Relaxed structures: Nb2CAs

One point defect at a time was put into Nb2CAs: C vacancy; As vacancy; As interstitial. The perfect cell has 32 atoms. Its lattice was held, and the atoms relaxed.

A neutral As interstitial in Nb2CAs (P63/mmc), 32-atom cell, relaxed in r2SCAN (VASP):
{"group": "P-6m2", "cell": {"a": 6.684, "c": 11.886}, "sites": [["As", "1b", 0, 0, 0.5], ["As", "1c", "1/3", "2/3", 0], ["As", "1f", "2/3", "1/3", 0.5], ["As", "3j", 0.3318, 0.1659, 0], ["As", "3k", 0.2037, 0.4074, 0.5], ["C", "2g", 0, 0, 0.2452], ["C", "6n", 0.5036, 0.0072, 0.2439], ["Nb", "2h", "1/3", "2/3", 0.3219], ["Nb", "2i", "2/3", "1/3", 0.1481], ["Nb", "6n", 0.1651, 0.3302, 0.15], ["Nb", "6n", 0.339, 0.1695, 0.3375]]}

A neutral As interstitial in Nb2CAs (P63/mmc), 32-atom cell, relaxed in PBEsol (VASP):
{"group": "P-6m2", "cell": {"a": 6.595, "c": 11.918}, "sites": [["As", "1b", 0, 0, 0.5], ["As", "1c", "1/3", "2/3", 0], ["As", "1f", "2/3", "1/3", 0.5], ["As", "3j", 0.332, 0.166, 0], ["As", "3k", 0.2041, 0.4083, 0.5], ["C", "2g", 0, 0, 0.246], ["C", "6n", 0.5033, 0.0065, 0.2435], ["Nb", "2h", "1/3", "2/3", 0.3226], ["Nb", "2i", "2/3", "1/3", 0.1481], ["Nb", "6n", 0.165, 0.33, 0.1497], ["Nb", "6n", 0.3384, 0.1692, 0.3378]]}
